Relaxed structures: CsCl

One point defect at a time was put into CsCl: Cl vacancy; Cs vacancy; Cl interstitial. The perfect cell has 32 atoms. Its lattice was held, and the atoms relaxed.

A neutral Cl vacancy in CsCl (Fm-3m), 32-atom cell, spin-polarized, relaxed in PBEsol (GPAW):
{"group": "Im-3m", "cell": {"a": 13.776}, "sites": [["Cl", "6b", 0, 0, 0.5], ["Cl", "24h", 0, 0.2501, 0.2501], ["Cs", "8c", 0.25, 0.25, 0.25], ["Cs", "12d", 0, 0.25, 0.5], ["Cs", "12e", 0, 0, 0.2524]]}

A neutral Cs vacancy in CsCl (Fm-3m), 32-atom cell, spin-polarized, relaxed in PBEsol (GPAW):
{"group": "Im-3m", "cell": {"a": 13.776}, "sites": [["Cl", "8c", 0.25, 0.25, 0.25], ["Cl", "12d", 0, 0.25, 0.5], ["Cl", "12e", 0, 0, 0.2622], ["Cs", "6b", 0, 0, 0.5], ["Cs", "24h", 0, 0.2482, 0.2482]]}

A neutral Cl interstitial in CsCl (Fm-3m), 32-atom cell, spin-polarized, relaxed in PBEsol (GPAW):
{"group": "I-43m", "cell": {"a": 13.776}, "sites": [["Cl", "2a", 0, 0, 0], ["Cl", "8c", 0.1341, 0.1341, 0.1341], ["Cl", "24g", 0.1227, 0.3749, 0.3749], ["Cs", "8c", 0.1328, 0.1328, 0.8672], ["Cs", "24g", 0.1227, 0.3754, 0.6246]]}
